Relaxed structures: Zr3Au2In

One point defect at a time was put into Zr3Au2In: Zr vacancy (next to 8 Au and 4 Zr); Zr vacancy (next to 4 Au, 4 In and 4 Zr); In vacancy. The perfect cell has 24 atoms. Its lattice was held, and the atoms relaxed.

A neutral Zr vacancy (next to 8 Au and 4 Zr) in Zr3Au2In (P4/mmm), 24-atom cell, relaxed in r2SCAN:
{"group": "I4/mmm", "cell": {"a": 6.257, "c": 24.898}, "sites": [["Au", "16m", 0.2451, 0.2451, 0.0779], ["In", "8f", 0.25, 0.25, 0.25], ["Zr", "2b", 0, 0, 0.5], ["Zr", "4c", 0, 0.5, 0], ["Zr", "4e", 0, 0, 0.1579], ["Zr", "4e", 0, 0, 0.3424], ["Zr", "8g", 0, 0.5, 0.1597]]}

A neutral Zr vacancy (next to 8 Au and 4 Zr) in Zr3Au2In (P4/mmm), 24-atom cell, relaxed in PBEsol:
{"group": "I4/mmm", "cell": {"a": 6.186, "c": 24.712}, "sites": [["Au", "16m", 0.2451, 0.2451, 0.0785], ["In", "8f", 0.25, 0.25, 0.25], ["Zr", "2b", 0, 0, 0.5], ["Zr", "4c", 0, 0.5, 0], ["Zr", "4e", 0, 0, 0.1584], ["Zr", "4e", 0, 0, 0.3422], ["Zr", "8g", 0, 0.5, 0.1599]]}

A neutral Zr vacancy (next to 4 Au, 4 In and 4 Zr) in Zr3Au2In (P4/mmm), 24-atom cell, relaxed in r2SCAN:
{"group": "I4mm", "cell": {"a": 6.257, "c": 24.898}, "sites": [["Au", "8c", 0.2429, 0.2429, 0.0822], ["Au", "8c", 0.2486, 0.2486, 0.42], ["In", "8c", 0.2467, 0.2467, 0.2482], ["Zr", "2a", 0, 0, 0.0027], ["Zr", "2a", 0, 0, 0.3408], ["Zr", "2a", 0, 0, 0.5039], ["Zr", "2a", 0, 0, 0.661], ["Zr", "2a", 0, 0, 0.8412], ["Zr", "4b", 0, 0.5, 0.1586], ["Zr", "4b", 0, 0.5, 0.3369], ["Zr", "4b", 0, 0.5, 0.4989]]}

A neutral Zr vacancy (next to 4 Au, 4 In and 4 Zr) in Zr3Au2In (P4/mmm), 24-atom cell, relaxed in PBEsol:
{"group": "I4mm", "cell": {"a": 6.186, "c": 24.712}, "sites": [["Au", "8c", 0.2414, 0.2414, 0.0825], ["Au", "8c", 0.248, 0.248, 0.4197], ["In", "8c", 0.2465, 0.2465, 0.2482], ["Zr", "2a", 0, 0, 0.0015], ["Zr", "2a", 0, 0, 0.3405], ["Zr", "2a", 0, 0, 0.5042], ["Zr", "2a", 0, 0, 0.6609], ["Zr", "2a", 0, 0, 0.8409], ["Zr", "4b", 0, 0.5, 0.1588], ["Zr", "4b", 0, 0.5, 0.3373], ["Zr", "4b", 0, 0.5, 0.499]]}

A neutral In vacancy in Zr3Au2In (P4/mmm), 24-atom cell, relaxed in r2SCAN:
{"group": "I4/mmm", "cell": {"a": 6.257, "c": 24.898}, "sites": [["Au", "4e", 0, 0, 0.1679], ["Au", "4e", 0, 0, 0.3355], ["Au", "8g", 0, 0.5, 0.1695], ["In", "2a", 0, 0, 0], ["In", "4c", 0, 0.5, 0], ["Zr", "8f", 0.25, 0.25, 0.25], ["Zr", "16m", 0.2491, 0.2491, 0.0882]]}

A neutral In vacancy in Zr3Au2In (P4/mmm), 24-atom cell, relaxed in PBEsol:
{"group": "I4/mmm", "cell": {"a": 6.186, "c": 24.712}, "sites": [["Au", "4e", 0, 0, 0.1674], ["Au", "4e", 0, 0, 0.3345], ["Au", "8g", 0, 0.5, 0.1693], ["In", "2a", 0, 0, 0], ["In", "4c", 0, 0.5, 0], ["Zr", "8f", 0.25, 0.25, 0.25], ["Zr", "16m", 0.2495, 0.2495, 0.0881]]}
